Relaxed structures: Pd6AgBi

One point defect at a time was put into Pd6AgBi: Ag-on-Bi antisite; Ag interstitial; N interstitial. The perfect cell has 32 atoms. Its lattice was held, and the atoms relaxed.

A neutral Ag-on-Bi antisite in Pd6AgBi (P4/mmm), 32-atom cell, relaxed in r2SCAN:
{"group": "I4/mmm", "cell": {"a": 11.289, "c": 8.189}, "sites": [["Ag", "2a", 0, 0, 0], ["Ag", "8h", 0.25, 0.25, 0], ["Bi", "2b", 0, 0, 0.5], ["Bi", "4c", 0, 0.5, 0], ["Pd", "8i", 0, 0.2491, 0], ["Pd", "8j", 0, 0.2487, 0.5], ["Pd", "16k", 0.1272, 0.3728, 0.25], ["Pd", "16m", 0.1252, 0.1252, 0.247]]}

A neutral Ag-on-Bi antisite in Pd6AgBi (P4/mmm), 32-atom cell, relaxed in PBEsol:
{"group": "I4/mmm", "cell": {"a": 11.195, "c": 8.109}, "sites": [["Ag", "2b", 0, 0, 0.5], ["Ag", "8h", 0.2497, 0.2497, 0], ["Bi", "2a", 0, 0, 0], ["Bi", "4c", 0, 0.5, 0], ["Pd", "8i", 0, 0.2486, 0], ["Pd", "8j", 0, 0.2486, 0.5], ["Pd", "16k", 0.1275, 0.3725, 0.25], ["Pd", "16m", 0.1252, 0.1252, 0.2536]]}

A neutral Ag interstitial in Pd6AgBi (P4/mmm), 32-atom cell, relaxed in r2SCAN:
33
Lattice="0 0 8.1892 5.6445 5.6445 4.0946 -5.6445 5.6445 -4.0946" pbc="T T T"
Pd -2.893 5.559 -1.871
Pd -1.307 1.548 0
Pd -1.382 4.244 0
Pd -4.269 4.315 0
Pd -1.454 6.977 0
Pd -0.042 8.629 1.628
Pd -2.892 5.559 1.871
Ag -0.042 0.053 2.049
Pd -0.042 2.859 2.056
Ag -0.042 5.684 2.13
Bi -2.823 8.411 2.058
Bi 2.739 8.411 2.058
Pd 1.324 1.374 4.095
Pd -1.42 4.011 4.095
Pd 1.335 4.011 4.095
Pd -4.156 4.502 4.095
Pd 4.072 4.502 4.095
Pd -2.025 6.476 4.095
Pd 1.94 6.476 4.095
Ag -0.042 7.855 4.095
Ag -0.042 0.054 6.14
Pd -0.042 2.859 6.133
Ag -0.042 5.685 6.059
Bi -2.823 8.412 6.131
Bi 2.738 8.412 6.131
Pd 2.808 5.559 6.318
Pd -0.042 8.629 6.562
Pd 1.223 1.548 8.189
Pd 1.297 4.244 8.189
Pd 4.185 4.315 8.189
Pd 1.37 6.977 8.189
Pd 4.236 7.019 8.189
Pd 2.808 5.559 10.06

A neutral Ag interstitial in Pd6AgBi (P4/mmm), 32-atom cell, relaxed in PBEsol:
33
Lattice="0 0 8.1095 5.5976 5.5976 4.0547 -5.5976 5.5976 -4.0547" pbc="T T T"
Pd -2.869 5.513 -1.848
Pd -1.298 1.536 0
Pd -1.368 4.213 0
Pd -4.248 4.282 -0.001
Pd -1.435 6.917 0
Pd -0.042 8.566 1.612
Pd -2.87 5.512 1.847
Ag -0.042 0.06 2.025
Pd -0.042 2.837 2.035
Bi -2.791 8.338 2.046
Bi 2.707 8.338 2.046
Ag -0.042 5.64 2.113
Pd 1.31 1.361 4.055
Pd -1.405 3.972 4.055
Pd 1.322 3.972 4.055
Pd -4.119 4.472 4.055
Pd 4.035 4.472 4.055
Pd -2.006 6.408 4.054
Pd 1.922 6.408 4.054
Ag -0.042 7.78 4.056
Ag -0.042 5.64 5.997
Ag -0.042 0.06 6.084
Pd -0.042 2.837 6.075
Bi -2.79 8.338 6.064
Bi 2.707 8.338 6.064
Pd 2.786 5.513 6.261
Pd -0.042 8.566 6.499
Pd 1.215 1.536 8.11
Pd 1.285 4.213 8.109
Pd 4.165 4.282 8.109
Pd 1.352 6.917 8.11
Pd 4.204 6.959 8.109
Pd 2.787 5.512 9.957

A neutral N interstitial in Pd6AgBi (P4/mmm), 32-atom cell, relaxed in r2SCAN:
{"group": "I4/mmm", "cell": {"a": 11.289, "c": 8.189}, "sites": [["Ag", "4d", 0, 0.5, 0.25], ["Ag", "4e", 0, 0, 0.228], ["Bi", "8f", 0.25, 0.25, 0.25], ["N", "2b", 0, 0, 0.5], ["Pd", "8h", 0.126, 0.126, 0.5], ["Pd", "8h", 0.1265, 0.1265, 0], ["Pd", "16l", 0.1231, 0.3765, 0.5], ["Pd", "16n", 0, 0.2523, 0.2477]]}

A neutral N interstitial in Pd6AgBi (P4/mmm), 32-atom cell, relaxed in PBEsol:
{"group": "I4/mmm", "cell": {"a": 11.195, "c": 8.109}, "sites": [["Ag", "4d", 0, 0.5, 0.25], ["Ag", "4e", 0, 0, 0.2698], ["Bi", "8f", 0.25, 0.25, 0.25], ["N", "2a", 0, 0, 0], ["Pd", "8h", 0.1259, 0.1259, 0], ["Pd", "8h", 0.126, 0.126, 0.5], ["Pd", "16l", 0.1229, 0.3769, 0], ["Pd", "16n", 0, 0.2522, 0.2519]]}
